Relaxed structures: SnBiBr

Hydrostatic pressure was applied to SnBiBr. The atoms and the lattice relaxed at each pressure.

SnBiBr (P3m1), at 1 GPa, relaxed in r2SCAN+D3(BJ) (VASP):
{"group": "P3m1", "cell": {"a": 3.67, "c": 7.47}, "sites": [["Bi", "1a", 0, 0, 0.6846], ["Br", "1c", "2/3", "1/3", 0.3016], ["Sn", "1b", "1/3", "2/3", 0.0138]]}

SnBiBr (P3m1), at 1 GPa, relaxed in PBE+D3(BJ) (Quantum ESPRESSO):
{"group": "P3m1", "cell": {"a": 3.602, "c": 7.515}, "sites": [["Bi", "1a", 0, 0, 0.6736], ["Br", "1c", "2/3", "1/3", 0.3112], ["Sn", "1b", "1/3", "2/3", 0.0152]]}
